Relaxed structures: CsGeI3

In CsGeI3, every Cs atom was replaced by K or Rb. Each began in the structure of CsGeI3, and the atoms and the lattice relaxed within its symmetry.

CsGeI3 (Pm-3m), unstable to distortion according to a learned potential, relaxed in r2SCAN (VASP):
{"group": "Pm-3m", "cell": {"a": 5.961}, "sites": [["Cs", "1a", 0, 0, 0], ["Ge", "1b", 0.5, 0.5, 0.5], ["I", "3c", 0, 0.5, 0.5]]}

CsGeI3 (Pm-3m), unstable to distortion according to a learned potential, relaxed in WC (ABINIT):
{"group": "Pm-3m", "cell": {"a": 5.88}, "sites": [["Cs", "1a", 0, 0, 0], ["Ge", "1b", 0.5, 0.5, 0.5], ["I", "3c", 0, 0.5, 0.5]]}

CsGeI3 (Pm-3m), unstable to distortion according to a learned potential, relaxed in r2SCAN+D3(BJ) (GPAW):
{"group": "Pm-3m", "cell": {"a": 5.919}, "sites": [["Cs", "1a", 0, 0, 0], ["Ge", "1b", 0.5, 0.5, 0.5], ["I", "3c", 0, 0.5, 0.5]]}

KGeI3 (Pm-3m), unstable to distortion according to a learned potential, relaxed in PBEsol (Quantum ESPRESSO):
{"group": "Pm-3m", "cell": {"a": 5.836}, "sites": [["Ge", "1b", 0.5, 0.5, 0.5], ["I", "3c", 0, 0.5, 0.5], ["K", "1a", 0, 0, 0]]}

KGeI3 (Pm-3m), unstable to distortion according to a learned potential, relaxed in WC (ABINIT):
{"group": "Pm-3m", "cell": {"a": 5.849}, "sites": [["Ge", "1b", 0.5, 0.5, 0.5], ["I", "3c", 0, 0.5, 0.5], ["K", "1a", 0, 0, 0]]}

KGeI3 (Pm-3m), unstable to distortion according to a learned potential, relaxed in r2SCAN+D3(BJ) (GPAW):
{"group": "Pm-3m", "cell": {"a": 5.866}, "sites": [["Ge", "1b", 0.5, 0.5, 0.5], ["I", "3c", 0, 0.5, 0.5], ["K", "1a", 0, 0, 0]]}

RbGeI3 (Pm-3m), unstable to distortion according to a learned potential, relaxed in r2SCAN (VASP):
{"group": "Pm-3m", "cell": {"a": 5.928}, "sites": [["Ge", "1b", 0.5, 0.5, 0.5], ["I", "3c", 0, 0.5, 0.5], ["Rb", "1a", 0, 0, 0]]}

RbGeI3 (Pm-3m), unstable to distortion according to a learned potential, relaxed in WC (ABINIT):
{"group": "Pm-3m", "cell": {"a": 5.864}, "sites": [["Ge", "1b", 0.5, 0.5, 0.5], ["I", "3c", 0, 0.5, 0.5], ["Rb", "1a", 0, 0, 0]]}

RbGeI3 (Pm-3m), unstable to distortion according to a learned potential, relaxed in r2SCAN+D3(BJ) (GPAW):
{"group": "Pm-3m", "cell": {"a": 5.886}, "sites": [["Ge", "1b", 0.5, 0.5, 0.5], ["I", "3c", 0, 0.5, 0.5], ["Rb", "1a", 0, 0, 0]]}

RbGeI3 (Pm-3m), held on the lattice of CsGeI3, relaxed in r2SCAN (VASP):
{"group": "Pm-3m", "cell": {"a": 5.961}, "sites": [["Ge", "1b", 0.5, 0.5, 0.5], ["I", "3c", 0, 0.5, 0.5], ["Rb", "1a", 0, 0, 0]]}

RbGeI3 (Pm-3m), held on the lattice of CsGeI3, relaxed in PBEsol (Quantum ESPRESSO):
{"group": "Pm-3m", "cell": {"a": 5.871}, "sites": [["Ge", "1b", 0.5, 0.5, 0.5], ["I", "3c", 0, 0.5, 0.5], ["Rb", "1a", 0, 0, 0]]}

RbGeI3 (Pm-3m), held on the lattice of CsGeI3, relaxed in WC (ABINIT):
{"group": "Pm-3m", "cell": {"a": 5.88}, "sites": [["Ge", "1b", 0.5, 0.5, 0.5], ["I", "3c", 0, 0.5, 0.5], ["Rb", "1a", 0, 0, 0]]}

RbGeI3 (Pm-3m), held on the lattice of CsGeI3, relaxed in r2SCAN+D3(BJ) (GPAW):
{"group": "Pm-3m", "cell": {"a": 5.919}, "sites": [["Ge", "1b", 0.5, 0.5, 0.5], ["I", "3c", 0, 0.5, 0.5], ["Rb", "1a", 0, 0, 0]]}
